Relaxed structures: CO2

Biaxial strain was applied to CO2 in the (010) plane. Positive strain is tensile. The atoms and the rest of the lattice relaxed, so that the only stress is the imposed one.

CO2 (Ima2), -2% biaxial strain in the (010) plane, relaxed in PBEsol (VASP):
{"group": "Ima2", "cell": {"a": 8.428, "b": 6.565, "c": 3.956}, "sites": [["C", "8c", 0.1044, 0.1397, 0.9973], ["O", "4a", 0, 0, 0.1273], ["O", "4b", 0.25, 0.0484, 0.0713], ["O", "8c", 0.0819, 0.1715, 0.6561]]}

CO2 (Ima2), -1% biaxial strain in the (010) plane, relaxed in PBEsol (VASP):
{"group": "Ima2", "cell": {"a": 8.514, "b": 6.478, "c": 3.996}, "sites": [["C", "8c", 0.1061, 0.1388, 0.9973], ["O", "4a", 0, 0, 0.1252], ["O", "4b", 0.25, 0.044, 0.0706], ["O", "8c", 0.0856, 0.1704, 0.6575]]}

CO2 (Ima2), +1% biaxial strain in the (010) plane, relaxed in PBEsol (VASP):
{"group": "Ima2", "cell": {"a": 8.686, "b": 6.313, "c": 4.077}, "sites": [["C", "8c", 0.1092, 0.1373, 0.9974], ["O", "4a", 0, 0, 0.1208], ["O", "4b", 0.25, 0.0361, 0.0691], ["O", "8c", 0.0921, 0.1682, 0.6604]]}

CO2 (Ima2), +2% biaxial strain in the (010) plane, relaxed in PBEsol (VASP):
{"group": "Ima2", "cell": {"a": 8.772, "b": 6.235, "c": 4.117}, "sites": [["C", "8c", 0.1105, 0.1366, 0.9975], ["O", "4a", 0, 0, 0.1185], ["O", "4b", 0.25, 0.0325, 0.0682], ["O", "8c", 0.0949, 0.1672, 0.6619]]}

CO2 (Ima2), +2% biaxial strain in the (010) plane, other dimensions held, relaxed in PBEsol (VASP):
{"group": "Ima2", "cell": {"a": 8.772, "b": 6.394, "c": 4.117}, "sites": [["C", "8c", 0.1089, 0.1381, 0.9976], ["O", "4a", 0, 0, 0.1172], ["O", "4b", 0.25, 0.0391, 0.0663], ["O", "8c", 0.091, 0.171, 0.6634]]}
